Relaxed structures: BaMg2Bi2

Films of BaMg2Bi2 with (101) faces were cut to different thicknesses. Each has the bulk's composition, and bare surfaces. Indices refer to the conventional cell of the ordered crystal (I4/mmm). The in-plane lattice was held at the bulk's, and all atoms relaxed.

BaMg2Bi2 (I4/mmm), relaxed in HSE06:
{"group": "I4/mmm", "cell": {"a": 4.646, "c": 15.029}, "sites": [["Ba", "2a", 0, 0, 0], ["Bi", "4e", 0, 0, 0.3719], ["Mg", "4d", 0, 0.5, 0.25]]}

The (101) surface of BaMg2Bi2 (I4/mmm), 4.4 Å film, relaxed in HSE06:
5
Lattice="4.6459 0 0 -2.323 7.865 0 0 0 16.3142" pbc="T T F"
Bi 2.323 0.836 6.838
Mg 0 2.426 7.157
Ba 2.323 6.45 8.157
Mg 2.323 2.61 9.157
Bi 0 4.2 9.476

The (101) surface of BaMg2Bi2 (I4/mmm), 4.4 Å film, relaxed in PBEsol:
5
Lattice="4.6182 0 0 -2.3091 7.7336 0 0 0 16.3142" pbc="T T F"
Bi 2.309 0.805 6.812
Mg 0 2.419 7.15
Ba 2.309 6.343 8.157
Mg 2.309 2.533 9.164
Bi 0 4.146 9.502

The (101) surface of BaMg2Bi2 (I4/mmm), 4.4 Å film, relaxed in r2SCAN:
5
Lattice="4.6511 0 0 -2.3255 7.8888 0 0 0 16.3142" pbc="T T F"
Bi 2.326 0.841 6.847
Mg 0 2.424 7.159
Ba 2.326 6.47 8.157
Mg 2.326 2.627 9.156
Bi 0 4.21 9.468

The (101) surface of BaMg2Bi2 (I4/mmm), 8.8 Å film, relaxed in HSE06:
10
Lattice="4.6459 0 0 -2.323 7.865 0 0 0 20.7263" pbc="T T F"
Bi 2.323 0.641 6.524
Mg 0 2.186 6.973
Ba 2.323 6.592 8.477
Mg 2.323 1.967 9.149
Bi 0 3.829 9.44
Bi 0 7.657 11.287
Mg 0 1.654 11.577
Ba 2.323 4.894 12.249
Mg 2.323 1.435 13.753
Bi 0 2.981 14.202

The (101) surface of BaMg2Bi2 (I4/mmm), 8.8 Å film, relaxed in PBEsol:
10
Lattice="4.6182 0 0 -2.3091 7.7336 0 0 0 20.7263" pbc="T T F"
Bi 2.309 0.615 6.535
Mg 0 2.186 6.983
Ba 2.309 6.503 8.506
Mg 2.309 1.938 9.155
Bi 0 3.81 9.464
Bi 0 7.484 11.262
Mg 0 1.623 11.571
Ba 2.309 4.791 12.221
Mg 2.309 1.374 13.744
Bi 0 2.945 14.191

The (101) surface of BaMg2Bi2 (I4/mmm), 8.8 Å film, relaxed in r2SCAN:
10
Lattice="4.6511 0 0 -2.3255 7.8888 0 0 0 20.7263" pbc="T T F"
Bi 2.326 0.636 6.535
Mg 0 2.179 6.97
Ba 2.326 6.586 8.467
Mg 2.326 1.976 9.15
Bi 0 3.828 9.436
Bi 0 7.693 11.29
Mg 0 1.656 11.576
Ba 2.326 4.935 12.259
Mg 2.326 1.453 13.756
Bi 0 2.997 14.192

The (101) surface of BaMg2Bi2 (I4/mmm), 13.2 Å film, relaxed in HSE06:
15
Lattice="4.6459 0 0 -2.323 7.865 0 0 0 25.1383" pbc="T T F"
Bi 2.323 0.544 6.435
Mg 0 2.062 6.947
Ba 2.323 6.402 8.358
Mg 2.323 1.884 9.057
Bi 0 3.707 9.474
Bi 0 7.476 11.059
Mg 0 1.443 11.396
Ba 2.323 5.036 12.569
Mg 2.323 0.764 13.742
Bi 0 2.596 14.079
Bi 0 6.365 15.664
Mg 0 0.322 16.081
Ba 2.323 3.669 16.781
Mg 2.323 0.144 18.191
Bi 0 1.663 18.704

The (101) surface of BaMg2Bi2 (I4/mmm), 13.2 Å film, relaxed in PBEsol:
15
Lattice="4.6182 0 0 -2.3091 7.7336 0 0 0 25.1383" pbc="T T F"
Bi 2.309 0.607 6.474
Mg 0 2.145 7.007
Ba 2.309 6.373 8.385
Mg 2.309 1.913 9.109
Bi 0 3.752 9.558
Bi 0 7.329 11.042
Mg 0 1.434 11.41
Ba 2.309 4.952 12.569
Mg 2.309 0.736 13.728
Bi 0 2.575 14.096
Bi 0 6.151 15.58
Mg 0 0.256 16.029
Ba 2.309 3.53 16.753
Mg 2.309 0.025 18.131
Bi 0 1.562 18.664

The (101) surface of BaMg2Bi2 (I4/mmm), 13.2 Å film, relaxed in r2SCAN:
15
Lattice="4.6511 0 0 -2.3255 7.8888 0 0 0 25.1383" pbc="T T F"
Bi 2.326 0.534 6.442
Mg 0 2.051 6.938
Ba 2.326 6.395 8.35
Mg 2.326 1.883 9.057
Bi 0 3.698 9.465
Bi 0 7.504 11.061
Mg 0 1.44 11.396
Ba 2.326 5.051 12.569
Mg 2.326 0.773 13.742
Bi 0 2.598 14.077
Bi 0 6.404 15.673
Mg 0 0.33 16.082
Ba 2.326 3.707 16.788
Mg 2.326 0.163 18.2
Bi 0 1.679 18.697

The (101) surface of BaMg2Bi2 (I4/mmm), 17.6 Å film, relaxed in HSE06:
20
Lattice="4.6459 0 0 -2.323 7.865 0 0 0 29.5503" pbc="T T F"
Bi 2.323 0.545 6.409
Mg 0 2.049 6.948
Ba 2.323 6.388 8.338
Mg 2.323 1.84 9.056
Bi 0 3.669 9.496
Bi 0 7.424 11.021
Mg 0 1.378 11.408
Ba 2.323 4.891 12.514
Mg 2.323 0.725 13.688
Bi 0 2.493 14.156
Bi 0 6.163 15.394
Mg 0 0.067 15.862
Ba 2.323 3.766 17.036
Mg 0 7.279 18.142
Bi 0 1.233 18.529
Bi 0 4.988 20.054
Mg 2.323 6.816 20.494
Ba 2.323 2.269 21.212
Mg 0 6.608 22.602
Bi 0 0.247 23.141

The (101) surface of BaMg2Bi2 (I4/mmm), 17.6 Å film, relaxed in PBEsol:
20
Lattice="4.6182 0 0 -2.3091 7.7336 0 0 0 29.5503" pbc="T T F"
Bi 2.309 0.624 6.471
Mg 0 2.15 7.023
Ba 2.309 6.381 8.391
Mg 2.309 1.888 9.127
Bi 0 3.733 9.589
Bi 0 7.305 11.038
Mg 0 1.401 11.452
Ba 2.309 4.826 12.524
Mg 2.309 0.735 13.709
Bi 0 2.512 14.2
Bi 0 6.001 15.351
Mg 0 0.044 15.842
Ba 2.309 3.686 17.026
Mg 0 7.111 18.098
Bi 0 1.207 18.512
Bi 0 4.779 19.961
Mg 2.309 6.624 20.424
Ba 2.309 2.131 21.159
Mg 0 6.362 22.527
Bi 0 0.155 23.079

The (101) surface of BaMg2Bi2 (I4/mmm), 17.6 Å film, relaxed in r2SCAN:
20
Lattice="4.6511 0 0 -2.3255 7.8888 0 0 0 29.5503" pbc="T T F"
Bi 2.326 0.537 6.412
Mg 0 2.04 6.936
Ba 2.326 6.381 8.326
Mg 2.326 1.843 9.051
Bi 0 3.663 9.485
Bi 0 7.453 11.015
Mg 0 1.376 11.401
Ba 2.326 4.916 12.521
Mg 2.326 0.724 13.684
Bi 0 2.488 14.147
Bi 0 6.195 15.403
Mg 0 0.07 15.867
Ba 2.326 3.767 17.03
Mg 0 7.307 18.149
Bi 0 1.23 18.535
Bi 0 5.02 20.065
Mg 2.326 6.84 20.499
Ba 2.326 2.302 21.225
Mg 0 6.643 22.614
Bi 0 0.257 23.138
